Crystal record: Sc3Ge2N3O4 (I-4m2)

This crystal was built from Sc3Si2N3O4 (I-4m2; itself made from La3Ti2N3O4 by substitution) by replacing Si by Ge.

r2SCAN: meta-GGA DFT (VASP), gave the structure
HSE06: hybrid DFT (VASP), at the r2SCAN geometry
PBEsol: plane-wave DFT (VASP), relaxed for itself
SevenNet-0: machine-learned potential, relaxed for itself

Computing times, on virtual CPUs of a shared Intel Xeon server
Method | k-points | One run
r2SCAN (VASP) | 7×7×7 | 3.4 min on 2 CPUs
PBEsol (VASP) | 7×7×7 | 3.4 min on 1 CPU
SCAN (VASP) | 7×7×7 | 5.9 min on 2 CPUs
HSE06 (VASP) | 4×4×4 | 15 min on 16 CPUs
SevenNet-0 | n/a | under 1 s on 1 CPU
One run is the wall time to compute the 12-atom cell from scratch, at fixed geometry with those k-points, plus any analysis of its bands, orbitals and charges, which differs between methods.

A machine-learned potential finds that this structure, once disturbed, distorts and gains at least 286 meV per atom.

data_Sc3Ge2N3O4
_symmetry_space_group_name_H-M 'I-4m2'
_symmetry_Int_Tables_number 119
_cell_length_a 3.669
_cell_length_b 3.669
_cell_length_c 18.851
_cell_angle_alpha 90
_cell_angle_beta 90
_cell_angle_gamma 90
loop_
_atom_site_label
_atom_site_fract_x
_atom_site_fract_y
_atom_site_fract_z
N1 0 0 0.5
N2 0 0.5 0.1049
O1 0 0 0.2891
O2 0.5 0 0.1184
Ge1 0 0 0.4001
Sc1 0 0 0
Sc2 0 0 0.1841

Ge has 3 N at 1.84 to 1.88 and 3 O at 1.87 to 2.09 Å.

Band gap (eV): r2SCAN gives 1.68, HSE06 gives 2.52, PBEsol gives 1.36
Formation energy (eV/atom): r2SCAN gives −1.769, PBEsol gives −1.668, SevenNet-0 gives −1.601
Volume per atom (Å³): r2SCAN gives 10.57, PBEsol gives 10.52, SevenNet-0 gives 10.80
Harmonic-mean electron mass (m_e): r2SCAN gives 0.949, PBEsol gives 0.926
Harmonic-mean hole mass (m_e): r2SCAN gives 1.13, PBEsol gives 1.09

In r2SCAN the gap is indirect; the valence edge is mainly N p and O p; the conduction edge is mainly Sc d.

At 0 K, SevenNet-0 finds it unstable, with imaginary vibration at the zone centre (down to 265i cm⁻¹).